Relaxed structures: GaTe

Sheets with different numbers of (0001) layers were taken from layered GaTe, stacked as in the bulk. Each sheet stands free in vacuum, and its atoms and in-plane lattice relaxed.

A sheet of GaTe (R3m), 3 layers, relaxed in PBE+D3(BJ) (GPAW):
12
Lattice="4.0767 0 0 -2.0383 3.5305 0 0 0 34.5388" pbc="T T F"
Te 0 2.354 6.46
Ga 0 0 7.744
Ga 0 0 10.193
Te 0 2.354 11.476
Te 0 0 14.765
Ga 2.038 1.177 16.044
Ga 2.038 1.177 18.491
Te 0 0 19.773
Te 2.038 1.177 23.062
Ga 0 2.354 24.342
Ga 0 2.354 26.791
Te 2.038 1.177 28.074
